Relaxed structures: Th2CuAgAs2O2

Superlattices of Th2CuAgAs2O2 and Th2CuAgP2O2 were built with (100) interfaces. Each has n planes of As and then n of P, and n was varied. Each stands free: its atoms and lattice relaxed, so the two kinds of layer share one in-plane lattice. The two pure crystals are given unstrained, in the same structure.

Th2CuAgAs2O2 (P-4m2), relaxed in OFR2 (VASP):
{"group": "P-4m2", "cell": {"a": 3.972, "c": 8.661}, "sites": [["Ag", "1a", 0, 0, 0], ["As", "2g", 0, 0.5, 0.8067], ["Cu", "1b", 0.5, 0.5, 0], ["O", "1c", 0.5, 0.5, 0.5], ["O", "1d", 0, 0, 0.5], ["Th", "2g", 0, 0.5, 0.3452]]}

Th2CuAgAsPO2 (Pmm2), 1 + 1 superlattice, relaxed in PBEsol (VASP):
{"group": "Pmm2", "cell": {"a": 3.939, "b": 3.945, "c": 8.49}, "sites": [["Ag", "1a", 0, 0, 0.0061], ["As", "1c", 0.5, 0, 0.8093], ["Cu", "1d", 0.5, 0.5, 0.0135], ["O", "1a", 0, 0, 0.4968], ["O", "1d", 0.5, 0.5, 0.4961], ["P", "1b", 0, 0.5, 0.1873], ["Th", "1b", 0, 0.5, 0.6542], ["Th", "1c", 0.5, 0, 0.3366]]}

Th2CuAgAsPO2 (Pmm2), 1 + 1 superlattice, relaxed in OFR2 (VASP):
{"group": "Pmm2", "cell": {"a": 3.938, "b": 3.946, "c": 8.585}, "sites": [["Ag", "1a", 0, 0, 0.0052], ["As", "1c", 0.5, 0, 0.808], ["Cu", "1d", 0.5, 0.5, 0.0151], ["O", "1a", 0, 0, 0.4966], ["O", "1d", 0.5, 0.5, 0.4956], ["P", "1b", 0, 0.5, 0.1883], ["Th", "1b", 0, 0.5, 0.653], ["Th", "1c", 0.5, 0, 0.3382]]}

Th2CuAgAsPO2 (Pm), 2 + 2 superlattice, relaxed in PBEsol (VASP):
{"group": "Pm", "cell": {"a": 7.893, "b": 3.943, "c": 8.473, "beta": 90.03}, "sites": [["Ag", "1a", 0.5069, 0, 0.9947], ["Ag", "1a", 0.9946, 0, 0.0052], ["As", "1a", 0.2484, 0, 0.811], ["As", "1b", 0.5006, 0.5, 0.1903], ["Cu", "1b", 0.2431, 0.5, 0.008], ["Cu", "1b", 0.7553, 0.5, 0.9917], ["O", "1a", 0.5008, 0, 0.5004], ["O", "1a", 0.9992, 0, 0.4998], ["O", "1b", 0.2492, 0.5, 0.4999], ["O", "1b", 0.7509, 0.5, 0.5], ["P", "1a", 0.7527, 0, 0.8111], ["P", "1b", 0.9985, 0.5, 0.1879], ["Th", "1a", 0.247, 0, 0.3417], ["Th", "1a", 0.7528, 0, 0.3401], ["Th", "1b", 0.5027, 0.5, 0.6579], ["Th", "1b", 0.9975, 0.5, 0.6603]]}

Th2CuAgP2O2 (P-4m2), relaxed in PBEsol (VASP):
{"group": "P-4m2", "cell": {"a": 3.91, "c": 8.397}, "sites": [["Ag", "1a", 0, 0, 0], ["Cu", "1b", 0.5, 0.5, 0], ["O", "1c", 0.5, 0.5, 0.5], ["O", "1d", 0, 0, 0.5], ["P", "2g", 0, 0.5, 0.8144], ["Th", "2g", 0, 0.5, 0.338]]}

Th2CuAgP2O2 (P-4m2), relaxed in OFR2 (VASP):
{"group": "P-4m2", "cell": {"a": 3.913, "c": 8.487}, "sites": [["Ag", "1a", 0, 0, 0], ["Cu", "1b", 0.5, 0.5, 0], ["O", "1c", 0.5, 0.5, 0.5], ["O", "1d", 0, 0, 0.5], ["P", "2g", 0, 0.5, 0.8129], ["Th", "2g", 0, 0.5, 0.3396]]}
